Relaxed structures: Sc5Te8

In Sc5Te8, one Te atom in 16 (site 2 of 3) was replaced by P or Se. All runs used one cell of 26 atoms, in which the atoms and the lattice relaxed.

P substituting for Te (site 2 of 3) in Sc5Te8 (C2/m), 1 in 16, relaxed in r2SCAN (VASP):
26
Lattice="0 8.2332 0 -6.7263 0 7.0815 6.928 0 7.1023" pbc="T T T"
Sc -0.017 0 0.026
Te -1.797 0 2.318
Te -1.645 4.117 2.376
Sc 3.435 1.916 3.596
Sc 3.435 6.317 3.596
P 2.199 0 4.71
Te 1.849 4.117 4.782
Te 5.242 2.044 5.905
Te -1.613 2.086 5.873
Te -1.613 6.147 5.873
Te 5.242 6.189 5.905
Sc 3.358 0 6.959
Sc -3.459 4.117 7.024
Sc -3.201 0 7.142
Sc 0.077 4.117 7.094
Sc 3.623 4.117 7.164
Te -5.034 2.021 8.3
Te 1.777 2.08 8.282
Te -5.034 6.213 8.3
Te 1.777 6.153 8.282
Te -1.52 0 9.441
Te -1.691 4.117 9.412
Sc 3.533 2.159 10.637
Sc 3.533 6.074 10.637
Te 1.79 4.117 11.819
Te 1.931 0 11.864

P substituting for Te (site 2 of 3) in Sc5Te8 (C2/m), 1 in 16, relaxed in PBEsol (VASP):
26
Lattice="0 8.0182 0 -6.6513 0 6.9269 6.8257 0 6.9235" pbc="T T T"
Sc -0.017 0 0.03
Te -1.73 0 2.3
Te -1.587 4.009 2.315
Sc 3.388 1.854 3.513
Sc 3.388 6.165 3.513
P 2.095 0 4.608
Te 1.762 4.009 4.621
Te -1.572 1.992 5.727
Te 5.212 2.037 5.749
Te -1.572 6.026 5.727
Te 5.212 5.981 5.749
Sc 3.347 0 6.77
Sc -3.379 4.009 6.87
Sc 0.064 4.009 6.925
Sc -3.219 0 6.988
Sc 3.519 4.009 6.982
Te -5.018 2.013 8.129
Te 1.707 1.983 8.092
Te -5.018 6.005 8.129
Te 1.707 6.035 8.092
Te -1.459 0 9.198
Te -1.627 4.009 9.238
Sc 3.463 2.097 10.381
Sc 3.463 5.922 10.381
Te 1.823 0 11.544
Te 1.703 4.009 11.553

Se substituting for Te (site 2 of 3) in Sc5Te8 (C2/m), 1 in 16, relaxed in r2SCAN (VASP):
26
Lattice="0 8.2409 0 -6.7344 0 7.0678 6.9443 0 7.0965" pbc="T T T"
Sc -0.013 0 0.022
Te -1.802 0 2.302
Te -1.638 4.12 2.365
Sc 3.444 1.897 3.585
Sc 3.444 6.344 3.585
Se 2 0 4.714
Te 1.867 4.12 4.761
Te 5.257 2.043 5.897
Te -1.608 2.091 5.871
Te -1.608 6.15 5.871
Te 5.257 6.198 5.897
Sc 3.364 0 6.942
Sc -3.452 4.12 7.022
Sc -3.193 0 7.146
Sc 0.09 4.12 7.092
Sc 3.642 4.12 7.141
Te -5.036 2.027 8.287
Te 1.805 2.084 8.273
Te -5.036 6.214 8.287
Te 1.805 6.157 8.273
Te -1.504 0 9.43
Te -1.692 4.12 9.41
Sc 3.561 2.161 10.627
Sc 3.561 6.08 10.627
Te 1.823 4.12 11.805
Te 1.962 0 11.853

Se substituting for Te (site 2 of 3) in Sc5Te8 (C2/m), 1 in 16, relaxed in PBEsol (VASP):
26
Lattice="0 8.0445 0 -6.6466 0 6.9175 6.8362 0 6.9289" pbc="T T T"
Sc -0.012 0 0.027
Te -1.731 0 2.294
Te -1.577 4.022 2.303
Sc 3.397 1.859 3.498
Sc 3.397 6.186 3.498
Se 1.936 0 4.616
Te 1.784 4.022 4.609
Te -1.559 2.002 5.729
Te 5.214 2.036 5.749
Te -1.559 6.043 5.729
Te 5.214 6.009 5.749
Sc 3.354 0 6.79
Sc -3.366 4.022 6.864
Sc 0.082 4.022 6.926
Sc -3.202 0 6.989
Sc 3.535 4.022 6.978
Te -5.008 2.023 8.117
Te 1.73 1.994 8.099
Te -5.008 6.022 8.117
Te 1.73 6.05 8.099
Te -1.45 0 9.204
Te -1.62 4.022 9.237
Sc 3.49 2.11 10.386
Sc 3.49 5.934 10.386
Te 1.858 0 11.546
Te 1.733 4.022 11.554
